Relaxed structures: Cu3Al5

Hydrostatic pressure was applied to Cu3Al5. The atoms and the lattice relaxed at each pressure.

Cu3Al5 (C2/m), at 4 GPa, relaxed in r2SCAN (VASP):
{"group": "C2/m", "cell": {"a": 11.234, "b": 2.738, "c": 8.683, "beta": 126.07}, "sites": [["Al", "2a", 0, 0, 0], ["Al", "4i", 0.1117, 0, 0.3674], ["Al", "4i", 0.2328, 0, 0.7456], ["Cu", "2d", 0, 0.5, 0.5], ["Cu", "4i", 0.1269, 0.5, 0.8862]]}

Cu3Al5 (C2/m), at 4 GPa, relaxed in PBEsol (GPAW):
{"group": "C2/m", "cell": {"a": 11.254, "b": 2.748, "c": 8.7, "beta": 125.96}, "sites": [["Al", "2a", 0, 0, 0], ["Al", "4i", 0.1107, 0, 0.3666], ["Al", "4i", 0.2316, 0, 0.7452], ["Cu", "2d", 0, 0.5, 0.5], ["Cu", "4i", 0.1276, 0.5, 0.8877]]}

Cu3Al5 (C2/m), at 8 GPa, relaxed in r2SCAN (VASP):
{"group": "C2/m", "cell": {"a": 11.138, "b": 2.711, "c": 8.612, "beta": 126.23}, "sites": [["Al", "2a", 0, 0, 0], ["Al", "4i", 0.1125, 0, 0.3679], ["Al", "4i", 0.2334, 0, 0.7459], ["Cu", "2d", 0, 0.5, 0.5], ["Cu", "4i", 0.1266, 0.5, 0.8855]]}

Cu3Al5 (C2/m), at 8 GPa, relaxed in PBEsol (GPAW):
{"group": "C2/m", "cell": {"a": 11.153, "b": 2.72, "c": 8.627, "beta": 126.14}, "sites": [["Al", "2a", 0, 0, 0], ["Al", "4i", 0.1116, 0, 0.3672], ["Al", "4i", 0.2324, 0, 0.7456], ["Cu", "2d", 0, 0.5, 0.5], ["Cu", "4i", 0.1273, 0.5, 0.8869]]}

Cu3Al5 (C2/m), at 16 GPa, relaxed in r2SCAN (VASP):
{"group": "C2/m", "cell": {"a": 10.969, "b": 2.666, "c": 8.49, "beta": 126.41}, "sites": [["Al", "2a", 0, 0, 0], ["Al", "4i", 0.1133, 0, 0.3684], ["Al", "4i", 0.2342, 0, 0.7462], ["Cu", "2d", 0, 0.5, 0.5], ["Cu", "4i", 0.1265, 0.5, 0.8849]]}

Cu3Al5 (C2/m), at 16 GPa, relaxed in PBEsol (GPAW):
{"group": "C2/m", "cell": {"a": 10.983, "b": 2.673, "c": 8.502, "beta": 126.38}, "sites": [["Al", "2a", 0, 0, 0], ["Al", "4i", 0.1128, 0, 0.368], ["Al", "4i", 0.2335, 0, 0.7461], ["Cu", "2d", 0, 0.5, 0.5], ["Cu", "4i", 0.1269, 0.5, 0.8858]]}
